Relaxed structures: KLi2F3

One point defect at a time was put into KLi2F3: Li vacancy; F vacancy (4-fold site). The perfect cell has 54 atoms. Its lattice was held, and the atoms relaxed.

KLi2F3 (I4/mmm), relaxed in r2SCAN:
{"group": "I4/mmm", "cell": {"a": 3.76, "c": 9.639}, "sites": [["F", "2b", 0, 0, 0.5], ["F", "4d", 0, 0.5, 0.25], ["K", "2a", 0, 0, 0], ["Li", "4e", 0, 0, 0.3072]]}

A neutral Li vacancy in KLi2F3 (I4/mmm), 54-atom cell, spin-polarized, relaxed in r2SCAN:
{"group": "I4mm", "cell": {"a": 11.279, "c": 9.639}, "sites": [["F", "2a", 0, 0, 0.8545], ["F", "4b", 0, 0.5, 0.0804], ["F", "8c", 0.1703, 0.1703, 0.3334], ["F", "8d", 0, 0.1683, 0.0896], ["F", "8d", 0, 0.1762, 0.5713], ["F", "8d", 0, 0.3333, 0.8323], ["F", "16e", 0.1655, 0.3328, 0.0848], ["K", "2a", 0, 0, 0.3745], ["K", "8c", 0.1599, 0.1599, 0.8221], ["K", "8d", 0, 0.3314, 0.3325], ["Li", "2a", 0, 0, 0.0408], ["Li", "8c", 0.1659, 0.1659, 0.1431], ["Li", "8c", 0.1687, 0.1687, 0.5233], ["Li", "8d", 0, 0.3324, 0.0243], ["Li", "8d", 0, 0.3377, 0.6406]]}

A neutral Li vacancy in KLi2F3 (I4/mmm), 54-atom cell, spin-polarized, relaxed in PBEsol:
{"group": "I4mm", "cell": {"a": 11.286, "c": 9.724}, "sites": [["F", "2a", 0, 0, 0.8545], ["F", "4b", 0, 0.5, 0.0787], ["F", "8c", 0.1708, 0.1708, 0.3337], ["F", "8d", 0, 0.1681, 0.0889], ["F", "8d", 0, 0.1777, 0.5693], ["F", "8d", 0, 0.333, 0.832], ["F", "16e", 0.1649, 0.3322, 0.0856], ["K", "2a", 0, 0, 0.3818], ["K", "8c", 0.1592, 0.1592, 0.8221], ["K", "8d", 0, 0.3307, 0.3328], ["Li", "2a", 0, 0, 0.0398], ["Li", "8c", 0.1656, 0.1656, 0.1443], ["Li", "8c", 0.1693, 0.1693, 0.5228], ["Li", "8d", 0, 0.3324, 0.0234], ["Li", "8d", 0, 0.3376, 0.6408]]}

A neutral Li vacancy in KLi2F3 (I4/mmm), 54-atom cell, spin-polarized, relaxed in r2SCAN+D3(BJ):
{"group": "I4mm", "cell": {"a": 11.209, "c": 9.545}, "sites": [["F", "2a", 0, 0, 0.8529], ["F", "4b", 0, 0.5, 0.081], ["F", "8c", 0.1701, 0.1701, 0.3332], ["F", "8d", 0, 0.1683, 0.0892], ["F", "8d", 0, 0.1753, 0.5724], ["F", "8d", 0, 0.3335, 0.8325], ["F", "16e", 0.1657, 0.333, 0.0843], ["K", "2a", 0, 0, 0.372], ["K", "8c", 0.1602, 0.1602, 0.8227], ["K", "8d", 0, 0.3315, 0.3327], ["Li", "2a", 0, 0, 0.0405], ["Li", "8c", 0.166, 0.166, 0.1424], ["Li", "8c", 0.1682, 0.1682, 0.5239], ["Li", "8d", 0, 0.3325, 0.0248], ["Li", "8d", 0, 0.3374, 0.6405]]}

A neutral F vacancy (4-fold site) in KLi2F3 (I4/mmm), 54-atom cell, spin-polarized, relaxed in r2SCAN:
53
Lattice="5.6393 5.6393 4.8194 5.6393 5.6393 -4.8194 -5.6393 5.6393 4.8194" pbc="T T T"
Li 3.774 7.52 -2.96
Li 7.475 7.587 -2.964
F 3.802 5.602 -2.411
F 5.62 7.548 -2.312
K 3.786 7.48 -0.065
F 1.775 2.003 0.004
F 1.896 5.57 -0.016
K 0.046 7.463 -0.005
K 7.433 7.62 0.009
F 1.913 9.351 0.004
F 5.52 9.508 0.001
K 7.564 11.228 0.061
K 0.033 11.255 0.091
Li 1.839 5.61 1.836
Li -1.937 5.691 1.857
Li -1.848 9.355 1.86
Li 1.9 9.37 1.855
Li 5.577 9.448 1.852
Li 5.655 13.13 1.851
F -1.911 3.782 2.329
F -0.034 5.655 2.268
F 5.604 7.542 2.305
F 7.501 9.415 2.285
F 1.857 11.306 2.276
F 3.74 13.171 2.314
F 1.923 7.465 2.397
F 0.044 9.36 2.437
F 7.55 13.118 2.426
F -1.897 7.538 2.544
F 3.726 9.431 2.539
F 5.615 11.293 2.513
F 1.87 3.793 2.554
Li -0.055 3.815 2.971
Li 0.029 7.485 2.969
Li 3.777 7.562 2.987
Li 7.462 7.569 2.975
Li 7.525 11.247 2.964
Li 0.043 11.265 2.971
Li 3.698 11.331 2.969
K -1.982 5.727 4.821
F 0.053 7.449 4.82
F 3.796 7.514 4.84
K -1.825 9.361 4.76
K 1.904 9.359 4.834
K 5.539 9.488 4.816
F 0.093 11.248 4.808
F 3.641 11.384 4.822
F 3.831 14.942 4.84
Li 0.075 11.265 6.664
F 0.032 9.369 7.198
F 1.863 11.308 7.341
Li -1.848 9.321 7.805
Li 1.886 9.388 7.793

A neutral F vacancy (4-fold site) in KLi2F3 (I4/mmm), 54-atom cell, spin-polarized, relaxed in PBEsol:
53
Lattice="5.6432 5.6432 4.8619 5.6432 5.6432 -4.8619 -5.6432 5.6432 4.8619" pbc="T T T"
Li 3.783 7.518 -2.987
Li 7.469 7.605 -2.996
F 3.817 5.598 -2.44
F 5.622 7.568 -2.305
F 1.758 2.032 0.004
F 1.913 5.56 -0.017
K 0.056 7.449 -0.006
K 3.795 7.48 -0.049
K 7.423 7.649 0.006
F 1.916 9.343 0.005
F 5.501 9.54 0.003
K 7.587 11.226 0.054
K 0.046 11.261 0.069
Li 1.841 5.602 1.844
Li -1.955 5.706 1.869
Li -1.837 9.357 1.874
Li 1.901 9.372 1.868
Li 5.57 9.47 1.865
Li 5.666 13.124 1.863
F -1.923 3.792 2.325
F -0.04 5.66 2.252
F 5.595 7.548 2.303
F 7.502 9.425 2.27
F 1.848 11.32 2.26
F 3.738 13.179 2.31
F 1.943 7.448 2.417
F 0.058 9.352 2.481
F 7.56 13.117 2.451
F 1.879 3.81 2.609
F -1.902 7.545 2.589
F 3.717 9.445 2.583
F 5.613 11.301 2.576
Li -0.068 3.832 3.003
Li 0.033 7.476 3
Li 3.784 7.574 3.022
Li 7.459 7.592 3.006
Li 7.543 11.245 2.993
Li 0.047 11.271 2.998
Li 3.684 11.348 3
K -1.806 9.356 4.812
F 0.108 11.256 4.849
K -2.006 5.745 4.865
F 0.063 7.43 4.864
F 3.807 7.516 4.884
K 1.905 9.354 4.873
K 5.523 9.515 4.862
F 3.613 11.41 4.866
F 3.856 14.937 4.882
Li 0.094 11.272 6.713
F 0.034 9.374 7.244
F 1.858 11.322 7.445
Li -1.837 9.308 7.881
Li 1.891 9.385 7.865

A neutral F vacancy (4-fold site) in KLi2F3 (I4/mmm), 54-atom cell, spin-polarized, relaxed in r2SCAN+D3(BJ):
53
Lattice="5.6045 5.6045 4.7724 5.6045 5.6045 -4.7724 -5.6045 5.6045 4.7724" pbc="T T T"
Li 3.748 7.47 -2.922
Li 7.432 7.533 -2.929
F 3.771 5.572 -2.385
F 5.587 7.5 -2.3
K 3.76 7.435 -0.056
F 1.772 1.979 0.004
F 1.884 5.543 -0.015
K 0.043 7.426 -0.004
K 7.392 7.565 0.008
F 1.9 9.299 0.005
F 5.496 9.438 0.002
K 0.029 11.186 0.077
K 7.514 11.164 0.054
Li 1.833 5.577 1.824
Li -1.92 5.652 1.843
Li -1.841 9.305 1.85
Li 1.887 9.319 1.844
Li 5.547 9.384 1.84
Li 5.619 13.053 1.839
F -1.896 3.757 2.313
F -0.029 5.618 2.263
F 5.569 7.489 2.295
F 7.453 9.353 2.277
F 1.849 11.233 2.272
F 3.72 13.089 2.3
F 1.909 7.422 2.377
F 0.04 9.306 2.409
F 7.496 13.045 2.401
F 1.861 3.767 2.512
F -1.883 7.488 2.503
F 3.707 9.368 2.502
F 5.582 11.222 2.476
Li -0.051 3.787 2.936
Li 0.026 7.441 2.934
Li 7.421 7.518 2.937
Li 0.034 11.197 2.933
Li 7.48 11.181 2.926
Li 3.682 11.257 2.934
Li 3.751 7.508 2.952
K -1.819 9.306 4.72
K -1.959 5.685 4.774
F 0.049 7.412 4.773
F 3.769 7.464 4.793
K 1.891 9.304 4.785
K 5.516 9.419 4.771
F 0.079 11.181 4.762
F 3.63 11.307 4.775
F 3.798 14.863 4.791
Li 0.063 11.197 6.604
F 0.025 9.319 7.137
F 1.853 11.235 7.255
Li -1.841 9.275 7.722
Li 1.875 9.331 7.711
